Relaxed structures: Al3B3N5P

Hydrostatic pressure was applied to Al3B3N5P. The atoms and the lattice relaxed at each pressure.

Al3B3N5P (P3m1), unstable to distortion according to a learned potential, relaxed in PBE+D3(BJ) (Quantum ESPRESSO):
{"group": "P3m1", "cell": {"a": 2.977, "c": 18.568}, "sites": [["Al", "1b", "1/3", "2/3", 0.3458], ["Al", "1c", "2/3", "1/3", 0.4991], ["Al", "1c", "2/3", "1/3", 0.8256], ["B", "1b", "1/3", "2/3", 0.6626], ["B", "1b", "1/3", "2/3", 0.9874], ["B", "1c", "2/3", "1/3", 0.1889], ["N", "1a", 0, 0, 0.5009], ["N", "1a", 0, 0, 0.825], ["N", "1c", "2/3", "1/3", 0.347], ["N", "1c", "2/3", "1/3", 0.6624], ["N", "1c", "2/3", "1/3", 0.9873], ["P", "1a", 0, 0, 0.1681]]}

Al3B3N5P (P3m1), unstable to distortion according to a learned potential, relaxed in r2SCAN+D3(BJ) (VASP):
{"group": "P3m1", "cell": {"a": 2.967, "c": 19.266}, "sites": [["Al", "1b", "1/3", "2/3", 0.3534], ["Al", "1c", "2/3", "1/3", 0.5047], ["Al", "1c", "2/3", "1/3", 0.8232], ["B", "1b", "1/3", "2/3", 0.6647], ["B", "1b", "1/3", "2/3", 0.9824], ["B", "1c", "2/3", "1/3", 0.1757], ["N", "1a", 0, 0, 0.5065], ["N", "1a", 0, 0, 0.8236], ["N", "1c", "2/3", "1/3", 0.3535], ["N", "1c", "2/3", "1/3", 0.6648], ["N", "1c", "2/3", "1/3", 0.9826], ["P", "1a", 0, 0, 0.165]]}

Al3B3N5P (P3m1), at 2 GPa, relaxed in PBE+D3(BJ) (Quantum ESPRESSO):
{"group": "P3m1", "cell": {"a": 2.826, "c": 16.31}, "sites": [["Al", "1b", "1/3", "2/3", 0.3777], ["Al", "1c", "2/3", "1/3", 0.5235], ["Al", "1c", "2/3", "1/3", 0.8355], ["B", "1b", "1/3", "2/3", 0.6422], ["B", "1b", "1/3", "2/3", 0.9893], ["B", "1c", "2/3", "1/3", 0.2362], ["N", "1a", 0, 0, 0.4658], ["N", "1a", 0, 0, 0.8085], ["N", "1c", "2/3", "1/3", 0.324], ["N", "1c", "2/3", "1/3", 0.6459], ["N", "1c", "2/3", "1/3", 0.9845], ["P", "1a", 0, 0, 0.1668]]}

Al3B3N5P (P3m1), at 2 GPa, relaxed in LDA (GPAW):
{"group": "P3m1", "cell": {"a": 2.809, "c": 16.118}, "sites": [["Al", "1b", "1/3", "2/3", 0.3781], ["Al", "1c", "2/3", "1/3", 0.5244], ["Al", "1c", "2/3", "1/3", 0.8357], ["B", "1b", "1/3", "2/3", 0.6448], ["B", "1b", "1/3", "2/3", 0.9887], ["B", "1c", "2/3", "1/3", 0.2354], ["N", "1a", 0, 0, 0.4662], ["N", "1a", 0, 0, 0.8076], ["N", "1c", "2/3", "1/3", 0.3236], ["N", "1c", "2/3", "1/3", 0.6467], ["N", "1c", "2/3", "1/3", 0.9833], ["P", "1a", 0, 0, 0.1653]]}

Al3B3N5P (P3m1), at 2 GPa, relaxed in r2SCAN+D3(BJ) (VASP):
{"group": "P3m1", "cell": {"a": 2.824, "c": 16.456}, "sites": [["Al", "1b", "1/3", "2/3", 0.3791], ["Al", "1c", "2/3", "1/3", 0.5226], ["Al", "1c", "2/3", "1/3", 0.831], ["B", "1b", "1/3", "2/3", 0.639], ["B", "1b", "1/3", "2/3", 0.9879], ["B", "1c", "2/3", "1/3", 0.2398], ["N", "1a", 0, 0, 0.4666], ["N", "1a", 0, 0, 0.8089], ["N", "1c", "2/3", "1/3", 0.3269], ["N", "1c", "2/3", "1/3", 0.6434], ["N", "1c", "2/3", "1/3", 0.9836], ["P", "1a", 0, 0, 0.1713]]}

Al3B3N5P (P3m1), at 2 GPa, relaxed in PBE+D3 (SIESTA):
{"group": "P3m1", "cell": {"a": 2.841, "c": 16.48}, "sites": [["Al", "1b", "1/3", "2/3", 0.3785], ["Al", "1c", "2/3", "1/3", 0.5231], ["Al", "1c", "2/3", "1/3", 0.8351], ["B", "1b", "1/3", "2/3", 0.6404], ["B", "1b", "1/3", "2/3", 0.9883], ["B", "1c", "2/3", "1/3", 0.2378], ["N", "1a", 0, 0, 0.4659], ["N", "1a", 0, 0, 0.8088], ["N", "1c", "2/3", "1/3", 0.3255], ["N", "1c", "2/3", "1/3", 0.6446], ["N", "1c", "2/3", "1/3", 0.9838], ["P", "1a", 0, 0, 0.1682]]}
